Relaxed structures: Fe2CoNi

Superlattices of Fe2CoNi and Fe2CoMn were built with (001) interfaces. Each has n planes of Ni and then n of Mn, and n was varied. Indices refer to the conventional cell of the ordered crystal (Pmmm). On the tetragonal axes of the simpler crystal in which Co and Ni aren't told apart, (001) is of the type {100}. Each stands free: its atoms and lattice relaxed, so the two kinds of layer share one in-plane lattice. The two pure crystals are given unstrained, in the same structure.

Fe4Co2MnNi (Pmmm), 1 + 1 superlattice, spin-polarized, relaxed in LDA (SIESTA) (doubtful):
{"group": "Pmmm", "cell": {"a": 2.404, "b": 3.44, "c": 9.629}, "sites": [["Co", "2t", 0.5, 0.5, 0.2482], ["Fe", "2q", 0, 0, 0.1238], ["Fe", "2q", 0, 0, 0.3716], ["Mn", "1f", 0.5, 0.5, 0], ["Ni", "1h", 0.5, 0.5, 0.5]]}
